Computed properties of MgZnSnAl2 (I4mm)

MgZnSnAl2 was derived from MgZnGaAl2 (I4mm) by replacing Ga by Sn.

Structure relaxed by r2SCAN in our DFT code. Relaxed separately: PBEsol (our DFT code) and the machine-learned potential PET-OMAD-S.

Computing times, on virtual CPUs of a shared AMD EPYC server
Method | k-points | One run
r2SCAN (our DFT code) | 10×10×10 | 76 s on 1 CPU
r2SCAN (VASP) | 10×10×10 | not given
PBEsol (our DFT code) | 10×10×10 | 49 s on 1 CPU
rMS-RPBEl (VASP) | 10×10×10 | not given
r2SCAN+SOC (our DFT code) | 10×10×10 | 2.3 min on 1 CPU
HSE06 (our DFT code) | 8×8×8 | 70 s on 4 CPUs
HSEsol (our DFT code) | 8×8×8 | 87 s on 4 CPUs
PET-OMAD-S | n/a | under 1 s on 1 CPU
One run is the wall time to compute the 5-atom cell from scratch, at fixed geometry with those k-points, plus any analysis of its bands, orbitals and charges, which differs between methods.

The density of states is a broadened average over interpolated bands, and can be 20% or more from the value at the Fermi level itself.

data_MgZnSnAl2
_symmetry_space_group_name_H-M 'I4mm'
_symmetry_Int_Tables_number 107
_cell_length_a 4.184
_cell_length_b 4.184
_cell_length_c 11.687
_cell_angle_alpha 90
_cell_angle_beta 90
_cell_angle_gamma 90
loop_
_atom_site_label
_atom_site_fract_x
_atom_site_fract_y
_atom_site_fract_z
Mg1 0 0 0.0246
Al1 0 0.5 0.2251
Zn1 0 0 0.6026
Sn1 0 0 0.3839

Formation energy (eV/atom): r2SCAN gives 0.062, PBEsol gives 0.036, PET-OMAD-S gives 0.029
Volume per atom (Å³): r2SCAN gives 20.46, PBEsol gives 20.33, PET-OMAD-S gives 20.27
Bulk modulus (GPa): PET-OMAD-S gives 55
Density of states at E_F (states/eV per atom): r2SCAN gives 0.33, PBEsol gives 0.39
Highest phonon at Γ (cm⁻¹): PBEsol gives 290, PET-OMAD-S gives 283

It has no band gap in r2SCAN. It has none in HSE06 or HSEsol either.

At 0 K, PBEsol finds no imaginary vibration at the zone centre, though PET-OMAD-S finds a vibration that is very soft or unstable. In r2SCAN it is unstable against its elements.